Relaxed structures: HfZrSe2Te2

Sheets with different numbers of (100) layers were taken from layered HfZrSe2Te2, stacked as in the bulk. Indices refer to the conventional cell of the ordered crystal (P2/m). Each sheet stands free in vacuum, and its atoms and in-plane lattice relaxed.

A sheet of HfZrSe2Te2 (P2/m), 1 layer, relaxed in PBE+D3(BJ):
6
Lattice="6.6091 0 0 0 3.8171 0 0 0 16.7215" pbc="T T F"
Te 2.219 0 6.496
Se 5.485 1.909 6.823
Zr 0 0 8.361
Hf 3.305 1.909 8.361
Se 1.124 1.909 9.899
Te 4.391 0 10.226

A sheet of HfZrSe2Te2 (P2/m), 2 layers, relaxed in PBE+D3(BJ):
12
Lattice="6.5889 0 0 0 3.8051 0 0 0 23.1251" pbc="T T F"
Te 2.204 0 6.475
Se 5.463 1.903 6.802
Zr 6.58 0 8.341
Hf 3.284 1.903 8.353
Se 1.11 1.903 9.894
Te 4.373 0 10.204
Te 1.947 0 12.921
Se 5.21 1.903 13.231
Zr 6.329 0 14.784
Hf 3.036 1.903 14.772
Se 0.857 1.903 16.323
Te 4.116 0 16.65

A sheet of HfZrSe2Te2 (P2/m), 4 layers, relaxed in PBE+D3(BJ):
24
Lattice="6.5791 0 0 0 3.7985 0 0 0 35.9323" pbc="T T F"
Te 2.191 0 6.454
Se 5.445 1.899 6.782
Zr 6.561 0 8.324
Hf 3.27 1.899 8.337
Se 1.099 1.899 9.879
Te 4.357 0 10.19
Te 1.925 0 12.898
Se 5.189 1.899 13.207
Zr 6.302 0 14.758
Hf 3.012 1.899 14.758
Se 0.837 1.899 16.308
Te 4.1 0 16.616
Te 1.674 0 19.316
Se 4.937 1.899 19.624
Zr 6.051 0 21.174
Hf 2.762 1.899 21.174
Se 0.585 1.899 22.726
Te 3.849 0 23.035
Te 1.416 0 25.743
Se 4.675 1.899 26.053
Zr 5.792 0 27.609
Hf 2.504 1.899 27.596
Se 0.329 1.899 29.15
Te 3.583 0 29.478
